Relaxed structures: Ge

One point defect at a time was put into pure Ge: Ge vacancy (site 1 of 2); Ge vacancy (site 2 of 2). The perfect cell has 32 atoms. Its lattice was held, and the atoms relaxed.

A neutral Ge vacancy (site 2 of 2) in Ge (P63/mmc), 32-atom cell, relaxed in PBE (GPAW):
{"group": "P3m1", "cell": {"a": 8.147, "c": 13.345}, "sites": [["Ge", "1a", 0, 0, 0.1865], ["Ge", "1b", "1/3", "2/3", 0.0911], ["Ge", "1b", "1/3", "2/3", 0.4072], ["Ge", "1b", "1/3", "2/3", 0.5943], ["Ge", "1b", "1/3", "2/3", 0.9043], ["Ge", "1c", "2/3", "1/3", 0.655], ["Ge", "1c", "2/3", "1/3", 0.8488], ["Ge", "3d", 0.0037, 0.5019, 0.3401], ["Ge", "3d", 0.1657, 0.3314, 0.6546], ["Ge", "3d", 0.1658, 0.3316, 0.8443], ["Ge", "3d", 0.3215, 0.1608, 0.0996], ["Ge", "3d", 0.3302, 0.1651, 0.9102], ["Ge", "3d", 0.3309, 0.1654, 0.3998], ["Ge", "3d", 0.3321, 0.1661, 0.5885], ["Ge", "3d", 0.5002, 0.0004, 0.1525]]}
